Relaxed structures: LuPb2VO6

In LuPb2VO6, every V atom was replaced by As, Nb, Sb or Ta. Each began in the structure of LuPb2VO6, and the atoms and the lattice relaxed within its symmetry.

LuPb2VO6 (P4/mmm), unstable to distortion according to a learned potential, relaxed in PBEsol (VASP):
{"group": "P4/mmm", "cell": {"a": 4.102, "c": 7.907}, "sites": [["Lu", "1b", 0, 0, 0.5], ["O", "2e", 0, 0.5, 0.5], ["O", "2f", 0, 0.5, 0], ["O", "2g", 0, 0, 0.2233], ["Pb", "2h", 0.5, 0.5, 0.2489], ["V", "1a", 0, 0, 0]]}

LuPb2NbO6 (P4/mmm), unstable to distortion according to a learned potential, relaxed in PBEsol (VASP):
{"group": "P4/mmm", "cell": {"a": 4.144, "c": 8.234}, "sites": [["Lu", "1b", 0, 0, 0.5], ["Nb", "1a", 0, 0, 0], ["O", "2e", 0, 0.5, 0.5], ["O", "2f", 0, 0.5, 0], ["O", "2g", 0, 0, 0.2336], ["Pb", "2h", 0.5, 0.5, 0.2752]]}

LuPb2SbO6 (P4/mmm), unstable to distortion according to a learned potential, relaxed in PBEsol (VASP):
{"group": "P4/mmm", "cell": {"a": 4.166, "c": 8.172}, "sites": [["Lu", "1b", 0, 0, 0.5], ["O", "2e", 0, 0.5, 0.5], ["O", "2f", 0, 0.5, 0], ["O", "2g", 0, 0, 0.2344], ["Pb", "2h", 0.5, 0.5, 0.2743], ["Sb", "1a", 0, 0, 0]]}

LuPb2TaO6 (P4/mmm), unstable to distortion according to a learned potential, relaxed in PBEsol (VASP):
{"group": "P4/mmm", "cell": {"a": 4.136, "c": 8.273}, "sites": [["Lu", "1b", 0, 0, 0.5], ["O", "2e", 0, 0.5, 0.5], ["O", "2f", 0, 0.5, 0], ["O", "2g", 0, 0, 0.2343], ["Pb", "2h", 0.5, 0.5, 0.2773], ["Ta", "1a", 0, 0, 0]]}
